Relaxed structures: CrO

Biaxial strain was applied to CrO in the (001) plane. Positive strain is tensile. The atoms and the rest of the lattice relaxed, so that the only stress is the imposed one.

CrO (P42/mmc), spin-polarized, relaxed in PBEsol (VASP):
{"group": "P4_2/mmc", "cell": {"a": 2.824, "c": 5.434}, "sites": [["Cr", "2c", 0, 0.5, 0], ["O", "2e", 0, 0, 0.25]]}

CrO (P42/mmc), spin-polarized, relaxed in LDA (GPAW):
{"group": "P4_2/mmc", "cell": {"a": 2.687, "c": 5.546}, "sites": [["Cr", "2c", 0, 0.5, 0], ["O", "2e", 0, 0, 0.25]]}

CrO (P42/mmc), -0.8% biaxial strain in the (001) plane, spin-polarized, relaxed in PBEsol (VASP):
{"group": "P4_2/mmc", "cell": {"a": 2.802, "c": 5.469}, "sites": [["Cr", "2c", 0, 0.5, 0], ["O", "2e", 0, 0, 0.25]]}

CrO (P42/mmc), -1.6% biaxial strain in the (001) plane, spin-polarized, relaxed in PBEsol (VASP):
{"group": "P4_2/mmc", "cell": {"a": 2.779, "c": 5.504}, "sites": [["Cr", "2c", 0, 0.5, 0], ["O", "2e", 0, 0, 0.25]]}

CrO (P42/mmc), -2.4% biaxial strain in the (001) plane, spin-polarized, relaxed in PBEsol (VASP):
{"group": "P4_2/mmc", "cell": {"a": 2.756, "c": 5.538}, "sites": [["Cr", "2c", 0, 0.5, 0], ["O", "2e", 0, 0, 0.25]]}

CrO (P42/mmc), -2.4% biaxial strain in the (001) plane, spin-polarized, relaxed in LDA (GPAW):
{"group": "P4_2/mmc", "cell": {"a": 2.623, "c": 5.636}, "sites": [["Cr", "2c", 0, 0.5, 0], ["O", "2e", 0, 0, 0.25]]}

CrO (P42/mmc), -2.4% biaxial strain in the (001) plane, spin-polarized, relaxed in r2SCAN (VASP):
{"group": "P4_2/mmc", "cell": {"a": 2.866, "c": 5.471}, "sites": [["Cr", "2c", 0, 0.5, 0], ["O", "2e", 0, 0, 0.25]]}

CrO (P42/mmc), -2.4% biaxial strain in the (001) plane, other dimensions held, spin-polarized, relaxed in PBEsol (VASP):
{"group": "P4_2/mmc", "cell": {"a": 2.756, "c": 5.434}, "sites": [["Cr", "2c", 0, 0.5, 0], ["O", "2e", 0, 0, 0.25]]}

CrO (P42/mmc), -2.4% biaxial strain in the (001) plane, other dimensions held, spin-polarized, relaxed in r2SCAN (VASP):
{"group": "P4_2/mmc", "cell": {"a": 2.866, "c": 5.376}, "sites": [["Cr", "2c", 0, 0.5, 0], ["O", "2e", 0, 0, 0.25]]}
